Relaxed structures: Ti2N

Films of Ti2N with (001) faces were cut to different thicknesses. Each has the bulk's composition, and bare surfaces. The in-plane lattice was held at the bulk's, and all atoms relaxed.

The (001) surface of Ti2N (P42/mnm), 4.5 Å film, relaxed in revPBE (SIESTA):
9
Lattice="4.9844 0 0 0 4.9844 0 0 0 16.0045" pbc="T T F"
N 0 0 6.418
Ti 1.349 1.349 6.633
Ti 3.635 3.635 6.633
Ti 3.971 1.014 8.002
N 2.492 2.492 8.002
Ti 1.014 3.971 8.002
Ti 1.349 1.349 9.372
Ti 3.635 3.635 9.372
N 0 0 9.587

The (001) surface of Ti2N (P42/mnm), 6.0 Å film, relaxed in revPBE (SIESTA):
12
Lattice="4.9844 0 0 0 4.9844 0 0 0 17.5068" pbc="T T F"
N 0 0 6.452
Ti 1.343 1.343 6.591
Ti 3.641 3.641 6.591
N 2.492 2.492 7.854
Ti 3.968 1.017 8.04
Ti 1.017 3.968 8.04
Ti 1.476 1.476 9.467
Ti 3.509 3.509 9.467
N 0 0 9.653
Ti 3.835 1.149 10.916
Ti 1.149 3.835 10.916
N 2.492 2.492 11.055

The (001) surface of Ti2N (P42/mnm), 7.5 Å film, relaxed in revPBE (SIESTA):
15
Lattice="4.9844 0 0 0 4.9844 0 0 0 19.009" pbc="T T F"
N 0 0 6.444
Ti 1.36 1.36 6.58
Ti 3.624 3.624 6.58
N 2.492 2.492 7.894
Ti 3.966 1.019 7.991
Ti 1.019 3.966 7.991
N 0 0 9.505
Ti 1.471 1.471 9.505
Ti 3.513 3.513 9.505
Ti 3.966 1.019 11.019
Ti 1.019 3.966 11.019
N 2.492 2.492 11.115
Ti 1.36 1.36 12.429
Ti 3.624 3.624 12.429
N 0 0 12.565
